Relaxed structures: AgBiSF2

In AgBiSF2, one S atom in 6 was replaced by P, Sb or Te. All runs used one cell of 30 atoms, in which the atoms and the lattice relaxed.

AgBiSF2 (Cmcm), relaxed in PBEsol:
{"group": "Cmcm", "cell": {"a": 3.812, "b": 14.061, "c": 7.227}, "sites": [["Ag", "4a", 0, 0, 0], ["Bi", "4c", 0, 0.2613, 0.25], ["F", "8f", 0, 0.3078, 0.5632], ["S", "4c", 0, 0.1023, 0.75]]}

AgBiSF2 (Cmcm), relaxed in r2SCAN+D3(BJ):
{"group": "Cmcm", "cell": {"a": 3.814, "b": 13.853, "c": 7.276}, "sites": [["Ag", "4a", 0, 0, 0], ["Bi", "4c", 0, 0.2587, 0.75], ["F", "8f", 0, 0.3096, 0.0601], ["S", "4c", 0, 0.1044, 0.25]]}

P substituting for S in AgBiSF2 (Cmcm), 1 in 6, spin-polarized, relaxed in r2SCAN:
30
Lattice="-3.8699 0 7.3047 5.7778 -6.9935 -0.014 5.7778 6.9935 -0.014" pbc="T T T"
Ag 3.822 -0.007 -0.002
F 3.77 -4.447 0.426
F 7.689 -4.33 0.43
Ag 8.252 0.435 0.442
F 5.846 2.653 0.4
Bi 1.921 -3.286 1.819
Bi 5.823 -3.347 1.827
S 3.866 -1.453 1.827
P 7.699 -1.406 1.805
Bi 3.798 3.647 1.797
S 5.754 5.541 1.798
F 3.775 -4.341 3.224
Ag 7.146 0.435 3.169
F 5.85 2.547 3.198
F 1.931 2.663 3.195
Ag 0.021 -0.007 3.64
Ag 3.888 -0.047 3.691
F 1.889 -2.661 4.09
F 5.746 -2.728 4.094
F 3.895 4.249 4.061
S 1.894 -5.619 5.39
Bi 3.818 -3.696 5.424
S -0.013 1.436 5.471
S 3.857 1.374 5.539
Bi 1.933 3.297 5.505
Bi 5.764 3.293 5.457
F 0.004 4.266 6.835
F 3.862 4.333 6.839
F 1.855 -2.745 6.868
Ag 7.641 -0.047 7.224

P substituting for S in AgBiSF2 (Cmcm), 1 in 6, spin-polarized, relaxed in PBEsol:
30
Lattice="-3.8377 0 7.2602 5.7327 -6.9494 -0.0124 5.7327 6.9494 -0.0124" pbc="T T T"
Ag 3.811 -0.009 0.006
F 3.752 -4.398 0.444
F 7.626 -4.323 0.435
Ag 8.207 0.414 0.423
F 5.796 2.635 0.42
Bi 1.907 -3.275 1.809
Bi 5.774 -3.329 1.821
S 3.848 -1.421 1.826
P 7.64 -1.378 1.797
Bi 3.773 3.62 1.784
S 5.699 5.529 1.779
F 3.751 -4.315 3.186
Ag 7.072 0.414 3.17
F 1.921 2.627 3.17
F 5.795 2.552 3.161
Ag 0.003 -0.009 3.611
Ag 3.937 -0.04 3.676
F 5.712 -2.716 4.09
F 1.875 -2.636 4.078
F 3.852 4.233 4.055
S 1.857 -5.599 5.349
Bi 3.787 -3.679 5.404
S -0.012 1.393 5.439
Bi 5.721 3.301 5.427
S 3.852 1.35 5.516
Bi 1.921 3.27 5.462
F 1.857 -2.717 6.81
F -0.003 4.233 6.775
F 3.834 4.313 6.787
Ag 7.505 -0.04 7.177

P substituting for S in AgBiSF2 (Cmcm), 1 in 6, spin-polarized, relaxed in r2SCAN+D3(BJ):
30
Lattice="-3.8485 0 7.3111 5.7399 -6.8592 -0.0172 5.7399 6.8592 -0.0172" pbc="T T T"
Ag 3.804 -0.005 0.003
F 3.774 -4.355 0.423
F 7.632 -4.298 0.413
Ag 8.258 0.412 0.443
F 5.798 2.592 0.394
Bi 5.782 -3.325 1.828
Bi 1.908 -3.237 1.819
S 3.849 -1.424 1.836
P 7.648 -1.394 1.802
Bi 3.773 3.535 1.793
S 5.706 5.436 1.785
F 3.758 -4.267 3.227
Ag 7.038 0.412 3.161
F 5.782 2.504 3.198
F 1.923 2.561 3.208
Ag 0.011 -0.005 3.635
Ag 3.861 -0.052 3.712
F 5.723 -2.654 4.09
F 1.867 -2.576 4.082
F 3.853 4.193 4.056
S 1.874 -5.513 5.369
Bi 3.789 -3.598 5.431
S -0.016 1.407 5.475
Bi 1.918 3.261 5.501
Bi 5.723 3.271 5.457
S 3.833 1.346 5.563
F -0.016 4.206 6.842
F 3.84 4.283 6.85
F 1.854 -2.666 6.876
Ag 7.586 -0.052 7.203

Sb substituting for S in AgBiSF2 (Cmcm), 1 in 6, spin-polarized, relaxed in r2SCAN:
30
Lattice="-3.9032 0 7.3018 5.8008 -7.1692 -0.0287 5.8008 7.1692 -0.0287" pbc="T T T"
Ag 3.801 -0.059 -0.01
Ag 0.103 -0.01 0.048
Ag 8.848 0.41 0.02
F 3.794 -4.412 0.406
F 7.73 -4.44 0.434
F 5.88 2.679 0.382
Bi 1.925 -3.432 1.811
Bi 5.846 -3.448 1.794
S 3.825 -1.548 1.804
Sb 7.725 -1.149 1.782
Bi 3.804 3.721 1.8
S 5.825 5.621 1.79
F 3.77 -4.49 3.211
F 1.92 2.729 3.159
F 5.856 2.757 3.187
Ag 6.603 0.41 3.545
Ag 0.048 -0.059 3.632
Ag 3.746 -0.01 3.574
F 3.865 4.38 4.047
F 5.735 -2.888 4.082
F 1.939 -2.787 4.107
Bi 3.835 -3.849 5.387
S 3.911 1.478 5.375
Bi 5.774 3.484 5.433
S 1.836 -5.691 5.52
S -0.027 1.409 5.462
Bi 1.912 3.32 5.508
F 1.882 -2.789 6.849
F 0.011 4.281 6.813
F 3.808 4.383 6.788

Sb substituting for S in AgBiSF2 (Cmcm), 1 in 6, spin-polarized, relaxed in PBEsol:
30
Lattice="-3.8599 0 7.2648 5.739 -7.157 -0.0271 5.739 7.157 -0.0271" pbc="T T T"
Ag 3.788 -0.069 -0.018
Ag 0.002 0.02 0.092
F 3.749 -4.38 0.42
F 5.811 2.682 0.405
F 1.914 2.693 0.468
Bi 5.775 -3.466 1.791
Bi 1.905 -3.422 1.803
S 3.812 -1.525 1.785
Sb 7.644 -1.146 1.776
Bi 3.773 3.691 1.788
S 5.736 5.632 1.794
F 1.895 2.693 3.137
F 3.737 -4.475 3.173
F 5.799 2.777 3.158
Ag 3.807 0.02 3.513
Ag 0.021 -0.069 3.624
Ag 6.643 0.366 3.605
F 3.784 4.38 4.036
F 5.693 -2.889 4.075
F 1.933 -2.772 4.103
S 3.896 1.488 5.303
Bi 3.796 -3.844 5.383
S -0.025 1.377 5.435
Bi 5.714 3.509 5.408
S 1.792 -5.669 5.54
Bi 1.892 3.313 5.46
F 3.756 4.385 6.74
F 1.905 -2.777 6.807
F -0.005 4.268 6.768
Ag 4.784 0.366 7.211

Te substituting for S in AgBiSF2 (Cmcm), 1 in 6, relaxed in r2SCAN (doubtful):
30
Lattice="-3.8827 0 7.2493 5.8152 -7.3215 -0.0047 5.8152 7.3215 -0.0047" pbc="T T T"
Ag -0.023 0.007 0.127
F 3.781 -4.464 0.436
F 5.876 2.781 0.416
F 7.793 -4.448 0.477
Bi 1.937 -3.484 1.81
Bi 5.754 -3.55 1.813
S 3.858 -1.583 1.769
Te 7.752 -1.355 1.805
Bi 3.935 3.772 1.802
S 5.831 5.739 1.846
F 1.896 2.874 3.139
F 3.813 -4.541 3.2
F 5.908 2.857 3.179
Ag 3.897 0.007 3.493
Ag -0.02 -0.053 3.651
Ag 7.749 0.175 3.852
F 3.896 4.448 4.05
F 1.976 -2.868 4.108
F 5.75 -2.924 4.066
S 3.905 1.621 5.197
S -0.004 1.492 5.435
Bi 1.932 3.441 5.411
Bi 5.811 3.54 5.43
Bi 3.874 -3.881 5.454
S 1.901 -5.7 5.668
F 1.91 -2.874 6.815
F 0.057 4.398 6.799
F 3.83 4.453 6.756
Ag 3.873 0.175 7.008
Ag 0.011 -0.053 7.218

Te substituting for S in AgBiSF2 (Cmcm), 1 in 6, relaxed in PBEsol:
30
Lattice="-3.8516 0 7.2168 5.7702 -7.2735 -0.0038 5.7702 7.2735 -0.0038" pbc="T T T"
Ag 5.711 -7.252 0.134
F 3.757 -4.429 0.447
F 5.83 2.767 0.433
F 7.726 -4.44 0.486
Bi 5.713 -3.541 1.803
Bi 1.922 -3.442 1.802
S 3.847 -1.545 1.759
Te 7.692 -1.34 1.798
Bi 3.902 3.733 1.797
S 5.768 5.728 1.841
F 1.889 2.834 3.114
F 3.785 -4.507 3.168
F 5.857 2.845 3.154
Ag 3.903 0.022 3.467
Ag -0.038 -0.053 3.635
Ag 7.671 0.163 3.844
F 3.851 4.422 4.045
F 5.721 -2.907 4.062
F 1.961 -2.837 4.102
S 3.888 1.591 5.173
Bi 3.846 -3.86 5.434
S -0.004 1.454 5.411
Bi 1.917 3.414 5.384
Bi 5.767 3.53 5.407
S 1.875 -5.683 5.644
F 3.802 4.436 6.716
F 1.912 -2.852 6.772
F 0.042 4.366 6.756
Ag 3.862 0.163 6.969
Ag 0.031 -0.053 7.186

Te substituting for S in AgBiSF2 (Cmcm), 1 in 6, relaxed in r2SCAN+D3(BJ):
30
Lattice="-3.8565 0 7.2577 5.7767 -7.1791 -0.0043 5.7767 7.1791 -0.0043" pbc="T T T"
Ag -0.013 0.007 0.128
F 3.756 -4.404 0.426
F 5.837 2.702 0.407
F 7.744 -4.392 0.473
Bi 1.924 -3.454 1.812
Bi 5.717 -3.516 1.817
S 3.83 -1.561 1.77
Te 7.701 -1.329 1.808
Bi 3.908 3.663 1.804
S 5.795 5.618 1.85
F 1.881 2.787 3.147
F 3.789 -4.477 3.213
F 5.869 2.775 3.194
Ag 3.862 0.007 3.497
Ag -0.021 -0.054 3.656
Ag 7.718 0.171 3.86
F 3.866 4.391 4.048
F 1.963 -2.786 4.108
F 5.714 -2.842 4.062
S 3.879 1.598 5.203
S -0.004 1.469 5.441
Bi 1.92 3.41 5.413
Bi 5.773 3.508 5.437
Bi 3.849 -3.77 5.465
S 1.89 -5.581 5.675
F 1.903 -2.788 6.83
F 0.054 4.337 6.816
F 3.806 4.393 6.77
Ag 3.827 0.171 7.014
Ag 0.013 -0.054 7.226

Te substituting for S in AgBiSF2 (Cmcm), 1 in 6, relaxed in HSE06:
30
Lattice="-3.9012 0 7.2328 5.8411 -7.4985 -0.0056 5.8411 7.4985 -0.0056" pbc="T T T"
Ag -0.022 0.003 0.118
F 3.796 -4.544 0.44
F 5.903 2.873 0.416
F 7.834 -4.524 0.472
Bi 5.774 -3.567 1.813
Bi 1.945 -3.498 1.805
S 3.878 -1.611 1.765
Te 7.786 -1.398 1.8
Bi 3.958 3.932 1.792
S 5.854 5.887 1.84
F 1.897 2.975 3.133
F 3.828 -4.625 3.19
F 5.936 2.954 3.165
Ag 3.912 0.003 3.493
Ag -0.021 -0.049 3.642
Ag 7.788 0.176 3.831
F 3.919 4.517 4.043
F 1.985 -2.962 4.097
F 5.766 -3.012 4.058
S 3.918 1.649 5.192
Bi 3.889 -4.038 5.438
S -0.005 1.528 5.422
Bi 1.941 3.46 5.4
Bi 5.836 3.551 5.416
S 1.912 -5.849 5.646
F 3.846 4.537 6.741
F 1.912 -2.981 6.795
F 0.065 4.486 6.78
Ag 3.884 0.176 7.002
Ag 0.011 -0.049 7.201
